Na2ReMoO6 (R-3)

This crystal was modelled from Li2ReMoO6 (R-3; itself made from LiNbO3 by substitution) by replacing Li by Na.

Method
We optimised the atoms and lattice with plane-wave PBE in Quantum ESPRESSO, keeping the symmetry. For comparison we relaxed it with the machine-learned potential MACE-MPA-0.

Computing times, on virtual CPUs of a shared server
Method | k-points | One run
PBE (Quantum ESPRESSO) | 7×7×7 | 94 s on 8 CPUs
rSCAN (VASP) | 7×7×7 | not given
MACE-MPA-0 | n/a | under 1 s on 1 CPU
One run is the wall time to compute the 10-atom cell from scratch, at fixed geometry with those k-points, plus any analysis of its bands, orbitals and charges, which differs between methods.

The density of states is a broadened average over interpolated bands, and can be 20% or more from the value at the Fermi level itself.

Structure
The crystal is trigonal (R-3). Its primitive cell in extended XYZ format, in Å:
10
Lattice="2.7436 1.584 4.4828 -2.7436 1.584 4.4828 0 -3.168 4.4828" pbc="T T T"
Na 0 0 3.361
Na 0 0 10.087
O 1.434 0.702 5.598
O -1.325 0.891 5.598
O -1.434 -0.702 7.851
O 0.109 1.592 7.851
O 1.325 -0.891 7.851
O -0.109 -1.592 5.598
Mo 0 0 6.724
Re 0 0 0

Properties
Property | PBE | MACE-MPA-0
Formation energy (eV/atom) | −1.869 | n/a
Volume per atom (Å³) | 11.69 | 12.04
Bulk modulus (GPa) | n/a | 117
Density of states at E_F (states/eV per atom) | 0.28 | n/a

It has no band gap in PBE, and the states at the Fermi level are mainly Re d, O p and Mo d.

Stability
At 0 K, MACE-MPA-0 finds no imaginary vibration in a supercell of 80 atoms.